Relaxed structures: GeSi9C2

Biaxial strain was applied to GeSi9C2 in the (010) plane. Positive strain is tensile. Indices refer to the conventional cell of the ordered crystal (Cm). The atoms and the rest of the lattice relaxed, so that the only stress is the imposed one.

GeSi9C2 (Cm), relaxed in PBEsol:
{"group": "Cm", "cell": {"a": 18.658, "b": 3.57, "c": 6.268, "beta": 109.42}, "sites": [["C", "2a", 0.2051, 0, 0.5487], ["C", "2a", 0.4195, 0.5, 0.5765], ["Ge", "2a", 0.0823, 0.5, 0.9096], ["Si", "2a", 0.0278, 0, 0.6811], ["Si", "2a", 0.0423, 0.5, 0.2178], ["Si", "2a", 0.0962, 0, 0.436], ["Si", "2a", 0.2161, 0.5, 0.0527], ["Si", "2a", 0.244, 0.5, 0.7066], ["Si", "2a", 0.2479, 0, 0.3047], ["Si", "2a", 0.3775, 0.5, 0.8221], ["Si", "2a", 0.3809, 0, 0.419], ["Si", "2a", 0.4104, 0, 0.0752]]}

GeSi9C2 (Cm), -3% biaxial strain in the (010) plane, relaxed in r2SCAN:
{"group": "Cm", "cell": {"a": 18.13, "b": 3.657, "c": 6.097, "beta": 109.36}, "sites": [["C", "2a", 0.0806, 0, 0.4269], ["C", "2a", 0.2948, 0.5, 0.4472], ["Ge", "2a", 0.4182, 0, 0.0963], ["Si", "2a", 0.0907, 0.5, 0.9308], ["Si", "2a", 0.1182, 0.5, 0.5823], ["Si", "2a", 0.1224, 0, 0.1775], ["Si", "2a", 0.2522, 0.5, 0.6952], ["Si", "2a", 0.2568, 0, 0.2912], ["Si", "2a", 0.2828, 0, 0.9407], ["Si", "2a", 0.4046, 0.5, 0.5692], ["Si", "2a", 0.4571, 0, 0.7787], ["Si", "2a", 0.4712, 0.5, 0.314]]}

GeSi9C2 (Cm), -3% biaxial strain in the (010) plane, relaxed in PBEsol:
12
Lattice="0.0002 0.0002 3.6502 0.0252 -6.0782 -0.0004 8.5211 3.0386 -1.8254" pbc="T T T"
Si 4.783 -3.995 0
C 1.37 -2.117 0
Si 7.854 -1.957 0
Si 2.11 -0.362 0
Si 4.412 -0.234 0
Ge 7.086 1.964 -0.001
Si 1.626 -5.11 1.824
Si 2.004 -2.797 1.825
Si 4.297 -2.665 1.825
Si 6.922 -1.01 1.825
C 5.052 -0.915 1.825
Si 8.028 0.961 1.824

GeSi9C2 (Cm), -1.5% biaxial strain in the (010) plane, relaxed in r2SCAN:
12
Lattice="0.0003 -0.0001 3.62 0.0282 -6.1915 0.0001 8.6701 3.0918 -1.8102" pbc="T T T"
Si 4.961 -4.095 0
C 1.412 -2.127 0
Si 7.938 -2.005 -0.001
Si 2.121 -0.331 0
Si 4.446 -0.215 0
Ge 7.267 2.006 0.001
Si 1.57 -5.185 1.81
Si 2.083 -2.876 1.81
Si 4.4 -2.758 1.81
C 5.123 -0.966 1.81
Si 7.026 -1.007 1.809
Si 8.188 0.959 1.811

GeSi9C2 (Cm), -1.5% biaxial strain in the (010) plane, relaxed in PBEsol:
12
Lattice="0.0002 0 3.6097 0.0255 -6.1722 -0.0001 8.6529 3.0857 -1.8053" pbc="T T T"
Si 4.903 -4.079 0
C 1.4 -2.133 0
Si 7.954 -1.994 0
Si 2.131 -0.353 0
Si 4.455 -0.233 0
Ge 7.218 2.006 -0.001
Si 1.607 -5.17 1.805
Si 2.059 -2.846 1.805
Si 4.375 -2.723 1.805
Si 7.012 -1.006 1.805
C 5.12 -0.948 1.805
Si 8.169 0.959 1.804

GeSi9C2 (Cm), +1.5% biaxial strain in the (010) plane, relaxed in r2SCAN:
{"group": "Cm", "cell": {"a": 18.971, "b": 3.562, "c": 6.38, "beta": 109.36}, "sites": [["C", "2a", 0.2054, 0, 0.5449], ["C", "2a", 0.4193, 0.5, 0.58], ["Ge", "2a", 0.0806, 0.5, 0.9093], ["Si", "2a", 0.0278, 0, 0.6817], ["Si", "2a", 0.044, 0.5, 0.218], ["Si", "2a", 0.0962, 0, 0.4368], ["Si", "2a", 0.2131, 0.5, 0.048], ["Si", "2a", 0.2449, 0.5, 0.7097], ["Si", "2a", 0.2473, 0, 0.299], ["Si", "2a", 0.3782, 0.5, 0.8273], ["Si", "2a", 0.3801, 0, 0.4158], ["Si", "2a", 0.4133, 0, 0.0794]]}

GeSi9C2 (Cm), +1.5% biaxial strain in the (010) plane, relaxed in PBEsol:
{"group": "Cm", "cell": {"a": 18.933, "b": 3.534, "c": 6.36, "beta": 109.39}, "sites": [["C", "2a", 0.0807, 0, 0.4217], ["C", "2a", 0.2949, 0.5, 0.4534], ["Ge", "2a", 0.4182, 0, 0.0889], ["Si", "2a", 0.0883, 0.5, 0.9217], ["Si", "2a", 0.1197, 0.5, 0.5822], ["Si", "2a", 0.1222, 0, 0.1765], ["Si", "2a", 0.2524, 0.5, 0.6969], ["Si", "2a", 0.2554, 0, 0.2924], ["Si", "2a", 0.2853, 0, 0.9507], ["Si", "2a", 0.4034, 0.5, 0.5618], ["Si", "2a", 0.4573, 0, 0.7829], ["Si", "2a", 0.4727, 0.5, 0.3209]]}

GeSi9C2 (Cm), +3% biaxial strain in the (010) plane, relaxed in r2SCAN:
12
Lattice="0.0003 -0.0001 3.5355 0.0295 -6.4744 0.0001 9.0663 3.233 -1.7682" pbc="T T T"
Si 5.246 -4.316 0
C 1.475 -2.188 0
Si 8.292 -2.121 -0.001
Si 2.214 -0.325 0
Si 4.633 -0.234 0
Ge 7.608 2.138 0
Si 1.584 -5.394 1.768
Si 2.194 -3.006 1.768
Si 4.603 -2.911 1.768
C 5.356 -1.053 1.767
Si 7.335 -1.028 1.767
Si 8.577 0.988 1.768

GeSi9C2 (Cm), +3% biaxial strain in the (010) plane, relaxed in PBEsol:
12
Lattice="0 -0.0005 3.4987 0.0267 -6.4542 0.0008 9.0483 3.2269 -1.7509" pbc="T T T"
Si 5.21 -4.308 0
C 1.47 -2.19 0
Si 8.292 -2.108 -0.001
Si 2.215 -0.346 0
Si 4.624 -0.242 0
Ge 7.573 2.141 -0.001
Si 2.186 -2.985 1.749
Si 4.586 -2.876 1.749
C 5.346 -1.038 1.749
Si 7.309 -1.015 1.749
Si 8.569 0.97 1.748
Si 1.601 -5.37 1.75

GeSi9C2 (Cm), +3% biaxial strain in the (010) plane, other dimensions held, relaxed in r2SCAN:
{"group": "Cm", "cell": {"a": 19.251, "b": 3.589, "c": 6.474, "beta": 109.36}, "sites": [["C", "2a", 0.2053, 0, 0.5427], ["C", "2a", 0.4195, 0.5, 0.582], ["Ge", "2a", 0.0801, 0.5, 0.9096], ["Si", "2a", 0.0279, 0, 0.6824], ["Si", "2a", 0.0445, 0.5, 0.2181], ["Si", "2a", 0.0961, 0, 0.4365], ["Si", "2a", 0.2121, 0.5, 0.0471], ["Si", "2a", 0.245, 0.5, 0.7095], ["Si", "2a", 0.2471, 0, 0.2973], ["Si", "2a", 0.3784, 0.5, 0.8289], ["Si", "2a", 0.38, 0, 0.4157], ["Si", "2a", 0.4143, 0, 0.0802]]}

GeSi9C2 (Cm), +3% biaxial strain in the (010) plane, other dimensions held, relaxed in PBEsol:
12
Lattice="0.0007 0.0001 3.5718 0.0267 -6.4542 -0.0002 9.0479 3.2267 -1.7851" pbc="T T T"
Si 5.212 -4.295 0
C 1.47 -2.189 0
Si 8.28 -2.104 0
Si 2.21 -0.34 0
Si 4.627 -0.239 0
Ge 7.586 2.129 0.001
Si 1.597 -5.381 1.786
Si 2.184 -2.986 1.786
Si 4.591 -2.882 1.786
C 5.348 -1.038 1.786
Si 7.315 -1.023 1.786
Si 8.564 0.983 1.787
